Crystal record: CoCuAs2P2 (P1)

This crystal was built from CoCuAs4 (P-1; itself made from NiP2 by substitution) by making a 4 + 4 superlattice of As and P (001) planes (on the ordered crystal's own axes).

Method
Structure relaxed by PBE in the program VASP. Relaxed separately: the machine-learned potential MACE-MPA-0.

Computing times, on virtual CPUs of a shared server
Method | k-points | One run
PBE (VASP) | 10×7×3 | 3 min on 6 CPUs
MACE-MPA-0 | n/a | under 1 s on 1 CPU
One run is the wall time to compute the 12-atom cell from scratch, at fixed geometry with those k-points, plus any analysis of its bands, orbitals and charges, which differs between methods.

The density of states is a broadened average over interpolated bands, and can be 20% or more from the value at the Fermi level itself. The properties listed below are for a state with no moment on Co. The formation energy's elemental references include orthorhombic P.

Structure
data_CoCuAs2P2
_symmetry_space_group_name_H-M 'P1'
_symmetry_Int_Tables_number 1
_cell_length_a 3.496
_cell_length_b 4.999
_cell_length_c 11.294
_cell_angle_alpha 99.93
_cell_angle_beta 91.16
_cell_angle_gamma 94.2
loop_
_atom_site_label
_atom_site_fract_x
_atom_site_fract_y
_atom_site_fract_z
Co1 0.2551 0.0075 0.7404
Co2 0.744 0.9927 0.2588
Cu1 0.0082 0.5132 0.0126
Cu2 0.4934 0.4885 0.4888
P1 0.2607 0.1024 0.5558
As1 0.766 0.112 0.0688
As2 0.73 0.6887 0.687
P2 0.2237 0.6803 0.2093
As3 0.7852 0.3211 0.8052
P3 0.2587 0.3107 0.2998
As4 0.247 0.8862 0.9315
P4 0.7282 0.8966 0.4419

Properties
Method | Formation energy (eV/atom) | Volume per atom (Å³) | Bulk modulus (GPa) | Density of states within 0.4 eV of E_F (states/eV per atom)
PBE | −0.123 | 16.15 | n/a | 0.29
MACE-MPA-0 | −0.096 | 15.89 | 91 | n/a

It has no band gap in PBE.

Stability
At 0 K, MACE-MPA-0 finds it unstable, with imaginary vibration in a supercell of 48 atoms (down to 93i cm⁻¹).